Relaxed structures: HfPd2NiGe2

In HfPd2NiGe2, every Pd atom was replaced by Co, Ru, Ir or Pt. Each began in the structure of HfPd2NiGe2, and the atoms and the lattice relaxed within its symmetry.

HfPd2NiGe2 (P-4m2), unstable to distortion according to a learned potential, relaxed in PBEsol (VASP):
{"group": "P-4m2", "cell": {"a": 3.785, "c": 6.626}, "sites": [["Ge", "2g", 0, 0.5, 0.6858], ["Hf", "1a", 0, 0, 0], ["Ni", "1b", 0.5, 0.5, 0], ["Pd", "2g", 0, 0.5, 0.3021]]}

HfCo2NiGe2 (P-4m2), held on the lattice of HfPd2NiGe2, spin-polarized, relaxed in PBEsol (VASP):
{"group": "P-4m2", "cell": {"a": 3.785, "c": 6.628}, "sites": [["Co", "2g", 0, 0.5, 0.289], ["Ge", "2g", 0, 0.5, 0.6689], ["Hf", "1a", 0, 0, 0], ["Ni", "1b", 0.5, 0.5, 0]]}
